Relaxed structures: Mn

In pure Mn, one Mn atom in 27 was replaced by Cr, Fe or Zn. All runs used one cell of 27 atoms, in which the atoms and the lattice relaxed.

Mn (Fm-3m), relaxed in r2SCAN:
{"group": "Fm-3m", "cell": {"a": 3.471}, "sites": [["Mn", "4a", 0, 0, 0]]}

Mn (Fm-3m), relaxed in HSE06:
{"group": "Fm-3m", "cell": {"a": 3.453}, "sites": [["Mn", "4a", 0, 0, 0]]}

Mn (Fm-3m), relaxed in HSE03:
{"group": "Fm-3m", "cell": {"a": 3.455}, "sites": [["Mn", "4a", 0, 0, 0]]}

Cr substituting for Mn in Mn (Fm-3m), 1 in 27, relaxed in r2SCAN:
{"group": "Fm-3m", "cell": {"a": 10.426}, "sites": [["Cr", "4a", 0, 0, 0], ["Mn", "24e", 0, 0, 0.3327], ["Mn", "32f", 0.167, 0.167, 0.333], ["Mn", "48h", 0, 0.1684, 0.1684]]}

Cr substituting for Mn in Mn (Fm-3m), 1 in 27, relaxed in PBEsol:
{"group": "Fm-3m", "cell": {"a": 10.392}, "sites": [["Cr", "4a", 0, 0, 0], ["Mn", "24e", 0, 0, 0.3328], ["Mn", "32f", 0.1669, 0.1669, 0.3331], ["Mn", "48h", 0, 0.1683, 0.1683]]}

Cr substituting for Mn in Mn (Fm-3m), 1 in 27, relaxed in HSE06:
{"group": "Fm-3m", "cell": {"a": 10.373}, "sites": [["Cr", "4a", 0, 0, 0], ["Mn", "24e", 0, 0, 0.3327], ["Mn", "32f", 0.1672, 0.1672, 0.3328], ["Mn", "48h", 0, 0.1678, 0.1678]]}

Cr substituting for Mn in Mn (Fm-3m), 1 in 27, relaxed in HSE03:
{"group": "Fm-3m", "cell": {"a": 10.377}, "sites": [["Cr", "4a", 0, 0, 0], ["Mn", "24e", 0, 0, 0.3327], ["Mn", "32f", 0.1671, 0.1671, 0.3329], ["Mn", "48h", 0, 0.1678, 0.1678]]}

Fe substituting for Mn in Mn (Fm-3m), 1 in 27, relaxed in r2SCAN:
{"group": "Fm-3m", "cell": {"a": 10.405}, "sites": [["Fe", "4a", 0, 0, 0], ["Mn", "24e", 0, 0, 0.3338], ["Mn", "32f", 0.1664, 0.1664, 0.3336], ["Mn", "48h", 0, 0.1659, 0.1659]]}

Fe substituting for Mn in Mn (Fm-3m), 1 in 27, relaxed in PBEsol:
{"group": "Fm-3m", "cell": {"a": 10.373}, "sites": [["Fe", "4a", 0, 0, 0], ["Mn", "24e", 0, 0, 0.3338], ["Mn", "32f", 0.1665, 0.1665, 0.3335], ["Mn", "48h", 0, 0.166, 0.166]]}

Fe substituting for Mn in Mn (Fm-3m), 1 in 27, relaxed in HSE03:
{"group": "Fm-3m", "cell": {"a": 10.358}, "sites": [["Fe", "4a", 0, 0, 0], ["Mn", "24e", 0, 0, 0.3337], ["Mn", "32f", 0.1664, 0.1664, 0.3336], ["Mn", "48h", 0, 0.166, 0.166]]}

Zn substituting for Mn in Mn (Fm-3m), 1 in 27, relaxed in r2SCAN:
{"group": "Fm-3m", "cell": {"a": 10.447}, "sites": [["Mn", "24e", 0, 0, 0.3329], ["Mn", "32f", 0.1666, 0.1666, 0.3334], ["Mn", "48h", 0, 0.1716, 0.1716], ["Zn", "4a", 0, 0, 0]]}

Zn substituting for Mn in Mn (Fm-3m), 1 in 27, relaxed in PBEsol:
{"group": "Fm-3m", "cell": {"a": 10.414}, "sites": [["Mn", "24e", 0, 0, 0.3331], ["Mn", "32f", 0.1663, 0.1663, 0.3337], ["Mn", "48h", 0, 0.1715, 0.1715], ["Zn", "4a", 0, 0, 0]]}

Zn substituting for Mn in Mn (Fm-3m), 1 in 27, relaxed in HSE06:
{"group": "Fm-3m", "cell": {"a": 10.392}, "sites": [["Mn", "24e", 0, 0, 0.3339], ["Mn", "32f", 0.1669, 0.1669, 0.3331], ["Mn", "48h", 0, 0.1712, 0.1712], ["Zn", "4a", 0, 0, 0]]}

Zn substituting for Mn in Mn (Fm-3m), 1 in 27, relaxed in HSE03:
{"group": "Fm-3m", "cell": {"a": 10.396}, "sites": [["Mn", "24e", 0, 0, 0.3337], ["Mn", "32f", 0.1669, 0.1669, 0.3331], ["Mn", "48h", 0, 0.1713, 0.1713], ["Zn", "4a", 0, 0, 0]]}
